Relaxed structures: PbSi3C2Ge2

In PbSi3C2Ge2, every Pb atom was replaced by Zr or Hf. Each began in the structure of PbSi3C2Ge2, and the atoms and the lattice relaxed within its symmetry.

PbSi3C2Ge2 (P3m1), unstable to distortion according to a learned potential, relaxed in r2SCAN+rVV10:
{"group": "P3m1", "cell": {"a": 3.179, "c": 15.015}, "sites": [["C", "1a", 0, 0, 0.4278], ["C", "1b", "1/3", "2/3", 0.2635], ["Ge", "1a", 0, 0, 0.0675], ["Ge", "1c", "2/3", "1/3", 0.8087], ["Pb", "1a", 0, 0, 0.5906], ["Si", "1a", 0, 0, 0.2298], ["Si", "1b", "1/3", "2/3", 0.3955], ["Si", "1c", "2/3", "1/3", 0.9686]]}

ZrSi3C2Ge2 (P3m1), unstable to distortion according to a learned potential, relaxed in r2SCAN+rVV10:
{"group": "P3m1", "cell": {"a": 3.213, "c": 13.48}, "sites": [["C", "1a", 0, 0, 0.4486], ["C", "1b", "1/3", "2/3", 0.2672], ["Ge", "1a", 0, 0, 0.0505], ["Ge", "1c", "2/3", "1/3", 0.7755], ["Si", "1a", 0, 0, 0.2308], ["Si", "1b", "1/3", "2/3", 0.415], ["Si", "1c", "2/3", "1/3", 0.9486], ["Zr", "1a", 0, 0, 0.6158]]}

HfSi3C2Ge2 (P3m1), unstable to distortion according to a learned potential, relaxed in r2SCAN+rVV10:
{"group": "P3m1", "cell": {"a": 3.206, "c": 13.425}, "sites": [["C", "1a", 0, 0, 0.4506], ["C", "1b", "1/3", "2/3", 0.268], ["Ge", "1a", 0, 0, 0.0499], ["Ge", "1c", "2/3", "1/3", 0.7737], ["Hf", "1a", 0, 0, 0.6157], ["Si", "1a", 0, 0, 0.2307], ["Si", "1b", "1/3", "2/3", 0.4159], ["Si", "1c", "2/3", "1/3", 0.9475]]}
